Ba4SrN2S2 (C2/m)

This crystal was built from Sr5N2S2 (C2/m) by replacing 80% of the Sr by Ba in an ordered pattern.

Method
The DFT code relaxed the cell in r2SCAN, with the DFT code's soft PAW datasets, plane waves to 500 eV, Gaussian smearing of 0.02 eV. A copy was also relaxed with the hybrid HSE06 and PBEsol.

Computing times, on virtual CPUs of a shared AMD EPYC server
Method | k-points | One run
r2SCAN | 5×5×4 | 85 s on 1 CPU
PBEsol | 5×5×4 | 36 s on 1 CPU
r2SCAN+SOC | 5×5×4 | 56 s on 2 CPUs
DD-RSH-CAM | 3×3×2 | 68 s on 1 CPU
HSE06 | 3×3×2 | 46 s on 1 CPU
One run is the wall time to compute the 9-atom cell from scratch, at fixed geometry with those k-points, plus any analysis of its bands, orbitals and charges, which differs between methods. One run of DD-RSH-CAM leaves out the run for its permittivity. Semilocal runs correct the energies, forces and stresses of HSE06 for a coarse k-mesh, and a single run's time leaves them out.

The formation energy's elemental references include the S8 molecule. The HSE06 k-mesh is coarse, which can put its gap about 0.05 eV off.

Properties
Band gap (eV): r2SCAN gives 0.93, HSE06 gives 1.48, PBEsol gives 0.68
Formation energy (eV/atom): r2SCAN gives −1.340, HSE06 gives −1.171, PBEsol gives −1.189
Volume per atom (Å³): r2SCAN gives 29.05, HSE06 gives 28.98, PBEsol gives 27.83
Bulk modulus (GPa): HSE06 gives 38, PBEsol gives 39

In r2SCAN the gap is indirect; the valence edge is mainly N p.

Stability
At 0 K, r2SCAN finds no imaginary vibration at the zone centre, though the machine-learned potential SevenNet-0+D3(BJ) finds a vibration that is very soft or unstable. Its r2SCAN energy of mixing from Sr5N2S2 and Ba5N2S2 in the C2/m structure is +12 meV/atom.

Structure
The crystal is monoclinic (C2/m). Its primitive cell in JSON:
{"lattice_angstrom": [[7.597, -2.5304, 0.1442], [7.597, 2.5304, 0.1442], [-4.9295, 0.0, 6.7067]], "species": ["N", "N", "S", "S", "Sr", "Ba", "Ba", "Ba", "Ba"], "fractional": [[0.0958, 0.0958, 0.4029], [0.9042, 0.9042, 0.5971], [0.3815, 0.3815, 0.0206], [0.6185, 0.6185, 0.9794], [0.0, 0.0, 0.0], [0.1218, 0.1218, 0.7445], [0.8782, 0.8782, 0.2555], [0.3556, 0.3556, 0.6148], [0.6444, 0.6444, 0.3852]]}